Relaxed structures: SrMg2Zn2Ga2

In SrMg2Zn2Ga2, every Mg atom was replaced by Al, Ca or Ba. Each began in the structure of SrMg2Zn2Ga2, and the atoms and the lattice relaxed within its symmetry.

SrMg2Zn2Ga2 (R-3m), relaxed in PBEsol:
{"group": "R-3m", "cell": {"a": 4.371, "c": 26.39}, "sites": [["Ga", "6c", 0, 0, 0.2494], ["Mg", "6c", 0, 0, 0.1361], ["Sr", "3a", 0, 0, 0], ["Zn", "6c", 0, 0, 0.4201]]}

SrAl2Zn2Ga2 (R-3m), relaxed in PBEsol:
{"group": "R-3m", "cell": {"a": 4.406, "c": 24.238}, "sites": [["Al", "6c", 0, 0, 0.1397], ["Ga", "6c", 0, 0, 0.2497], ["Sr", "3a", 0, 0, 0], ["Zn", "6c", 0, 0, 0.4365]]}

SrAl2Zn2Ga2 (R-3m), held on the lattice of SrMg2Zn2Ga2, relaxed in r2SCAN:
{"group": "R-3m", "cell": {"a": 4.39, "c": 26.697}, "sites": [["Al", "6c", 0, 0, 0.1421], ["Ga", "6c", 0, 0, 0.2456], ["Sr", "3a", 0, 0, 0], ["Zn", "6c", 0, 0, 0.4418]]}

SrAl2Zn2Ga2 (R-3m), held on the lattice of SrMg2Zn2Ga2, relaxed in PBEsol:
{"group": "R-3m", "cell": {"a": 4.371, "c": 26.391}, "sites": [["Al", "6c", 0, 0, 0.1414], ["Ga", "6c", 0, 0, 0.2463], ["Sr", "3a", 0, 0, 0], ["Zn", "6c", 0, 0, 0.4379]]}
